Relaxed structures: Y3PSb2

In Y3PSb2, a fraction x of the P atoms was replaced by As. Every composition used one cell of 12 atoms with 2 of these sites, and the atoms and the lattice relaxed.

Y3PSb2 (Fmmm), relaxed in r2SCAN (our DFT code):
{"group": "Fmmm", "cell": {"a": 6.052, "b": 6.053, "c": 18.075}, "sites": [["P", "4b", 0, 0, 0.5], ["Sb", "8i", 0, 0, 0.1686], ["Y", "4a", 0, 0, 0], ["Y", "8i", 0, 0, 0.3438]]}

Y3PSb2 (Fmmm), relaxed in PBEsol (our DFT code):
{"group": "Fmmm", "cell": {"a": 5.962, "b": 5.963, "c": 17.813}, "sites": [["P", "4b", 0, 0, 0.5], ["Sb", "8i", 0, 0, 0.1695], ["Y", "4a", 0, 0, 0], ["Y", "8i", 0, 0, 0.344]]}

Y3PSb2 (started in Fmmm), relaxed in r2SCAN-L (VASP):
{"group": "I4/mmm", "cell": {"a": 4.267, "c": 18.017}, "sites": [["P", "2b", 0, 0, 0.5], ["Sb", "4e", 0, 0, 0.1686], ["Y", "2a", 0, 0, 0], ["Y", "4e", 0, 0, 0.3441]]}

Y3PSb2 (started in Fmmm), relaxed in MS2 (VASP):
{"group": "I4/mmm", "cell": {"a": 4.249, "c": 17.97}, "sites": [["P", "2b", 0, 0, 0.5], ["Sb", "4e", 0, 0, 0.1696], ["Y", "2a", 0, 0, 0], ["Y", "4e", 0, 0, 0.3441]]}

Y3PSb2 (Fmmm), relaxed in HSE06 (our DFT code):
{"group": "Fmmm", "cell": {"a": 6.033, "b": 6.034, "c": 18.018}, "sites": [["P", "4b", 0, 0, 0.5], ["Sb", "8i", 0, 0, 0.1688], ["Y", "4a", 0, 0, 0], ["Y", "8i", 0, 0, 0.344]]}

Y3PSb2 (started in Fmmm), relaxed in LDA (CP2K):
{"group": "I4/mmm", "cell": {"a": 4.173, "c": 17.644}, "sites": [["P", "2b", 0, 0, 0.5], ["Sb", "4e", 0, 0, 0.1692], ["Y", "2a", 0, 0, 0], ["Y", "4e", 0, 0, 0.3438]]}

Y6AsPSb4 (Cmmm), relaxed in r2SCAN (our DFT code):
{"group": "Cmmm", "cell": {"a": 6.071, "b": 18.15, "c": 6.073}, "sites": [["As", "2b", 0, 0.5, 0], ["P", "2d", 0, 0, 0.5], ["Sb", "4i", 0, 0.1678, 0], ["Sb", "4j", 0, 0.3314, 0.5], ["Y", "2a", 0, 0, 0], ["Y", "2c", 0, 0.5, 0.5], ["Y", "4i", 0, 0.3406, 0], ["Y", "4j", 0, 0.1561, 0.5]]}

Y6AsPSb4 (Cmmm), relaxed in PBEsol (our DFT code):
{"group": "Cmmm", "cell": {"a": 5.983, "b": 17.893, "c": 5.984}, "sites": [["As", "2b", 0, 0.5, 0], ["P", "2d", 0, 0, 0.5], ["Sb", "4i", 0, 0.1685, 0], ["Sb", "4j", 0, 0.3305, 0.5], ["Y", "2a", 0, 0, 0], ["Y", "2c", 0, 0.5, 0.5], ["Y", "4i", 0, 0.3407, 0], ["Y", "4j", 0, 0.1559, 0.5]]}

Y6AsPSb4 (Cmmm), relaxed in r2SCAN-L (VASP):
{"group": "Cmmm", "cell": {"a": 6.055, "b": 18.099, "c": 6.055}, "sites": [["As", "2b", 0, 0.5, 0], ["P", "2d", 0, 0, 0.5], ["Sb", "4i", 0, 0.1679, 0], ["Sb", "4j", 0, 0.3313, 0.5], ["Y", "2a", 0, 0, 0], ["Y", "2c", 0, 0.5, 0.5], ["Y", "4i", 0, 0.3408, 0], ["Y", "4j", 0, 0.1558, 0.5]]}

Y6AsPSb4 (Cmmm), relaxed in MS2 (VASP):
{"group": "Cmmm", "cell": {"a": 6.029, "b": 18.042, "c": 6.03}, "sites": [["As", "2b", 0, 0.5, 0], ["P", "2d", 0, 0, 0.5], ["Sb", "4i", 0, 0.1686, 0], ["Sb", "4j", 0, 0.3304, 0.5], ["Y", "2a", 0, 0, 0], ["Y", "2c", 0, 0.5, 0.5], ["Y", "4i", 0, 0.3408, 0], ["Y", "4j", 0, 0.1559, 0.5]]}

Y6AsPSb4 (Cmmm), relaxed in HSE06 (our DFT code):
{"group": "Cmmm", "cell": {"a": 6.054, "b": 18.098, "c": 6.055}, "sites": [["As", "2b", 0, 0.5, 0], ["P", "2d", 0, 0, 0.5], ["Sb", "4i", 0, 0.168, 0], ["Sb", "4j", 0, 0.3311, 0.5], ["Y", "2a", 0, 0, 0], ["Y", "2c", 0, 0.5, 0.5], ["Y", "4i", 0, 0.3406, 0], ["Y", "4j", 0, 0.1559, 0.5]]}

Y6AsPSb4 (Cmmm), relaxed in LDA (CP2K):
{"group": "Cmmm", "cell": {"a": 5.923, "b": 17.718, "c": 5.923}, "sites": [["As", "2b", 0, 0.5, 0], ["P", "2d", 0, 0, 0.5], ["Sb", "4i", 0, 0.1684, 0], ["Sb", "4j", 0, 0.3307, 0.5], ["Y", "2a", 0, 0, 0], ["Y", "2c", 0, 0.5, 0.5], ["Y", "4i", 0, 0.3408, 0], ["Y", "4j", 0, 0.1562, 0.5]]}

Y3AsSb2 (Fmmm), relaxed in r2SCAN (our DFT code):
{"group": "Fmmm", "cell": {"a": 6.09, "b": 6.092, "c": 18.226}, "sites": [["As", "4b", 0, 0, 0.5], ["Sb", "8i", 0, 0, 0.1679], ["Y", "4a", 0, 0, 0], ["Y", "8i", 0, 0, 0.3406]]}

Y3AsSb2 (Fmmm), relaxed in PBEsol (our DFT code):
{"group": "Fmmm", "cell": {"a": 6.003, "b": 6.004, "c": 17.97}, "sites": [["As", "4b", 0, 0, 0.5], ["Sb", "8i", 0, 0, 0.1686], ["Y", "4a", 0, 0, 0], ["Y", "8i", 0, 0, 0.3407]]}

Y3AsSb2 (Fmmm), relaxed in HSE06 (our DFT code):
{"group": "Fmmm", "cell": {"a": 6.074, "b": 6.076, "c": 18.177}, "sites": [["As", "4b", 0, 0, 0.5], ["Sb", "8i", 0, 0, 0.1681], ["Y", "4a", 0, 0, 0], ["Y", "8i", 0, 0, 0.3406]]}

Y3AsSb2 (started in Fmmm), relaxed in LDA (CP2K):
{"group": "I4/mmm", "cell": {"a": 4.202, "c": 17.794}, "sites": [["As", "2b", 0, 0, 0.5], ["Sb", "4e", 0, 0, 0.1685], ["Y", "2a", 0, 0, 0], ["Y", "4e", 0, 0, 0.3407]]}
